Relaxed structures: BiOCl

In a sheet of BiOCl, every Bi atom was replaced by Ga, Y or La. Each began in the structure of BiOCl, and the atoms and the in-plane lattice relaxed within its symmetry.

A sheet of GaOCl, unstable to distortion according to a learned potential, relaxed in PBEsol (VASP):
6
Lattice="3.4749 0 0 0 3.4749 0 0 0 17.7778" pbc="T T F"
Cl 1.737 0 6.42
Ga 0 1.737 7.969
O 0 0 8.889
O 1.737 1.737 8.889
Ga 1.737 0 9.809
Cl 0 1.737 11.358

A sheet of YOCl, relaxed in PBEsol (VASP):
6
Lattice="3.7395 0 0 0 3.7395 0 0 0 18.1875" pbc="T T F"
Cl 1.87 0 6.473
Y 0 1.87 7.941
O 0 0 9.094
O 1.87 1.87 9.094
Y 1.87 0 10.247
Cl 0 1.87 11.714

A sheet of LaOCl, relaxed in PBEsol (VASP):
6
Lattice="3.9591 0 0 0 3.9591 0 0 0 18.3806" pbc="T T F"
Cl 1.98 0 6.518
La 0 1.98 7.937
O 0 0 9.19
O 1.98 1.98 9.19
La 1.98 0 10.444
Cl 0 1.98 11.863

A sheet of YOCl, held on the lattice of BiOCl, relaxed in PBEsol (VASP):
6
Lattice="3.8426 0 0 0 3.8426 0 0 0 18.1956" pbc="T T F"
Cl 1.921 0 6.539
Y 0 1.921 7.99
O 0 0 9.098
O 1.921 1.921 9.098
Y 1.921 0 10.206
Cl 0 1.921 11.657
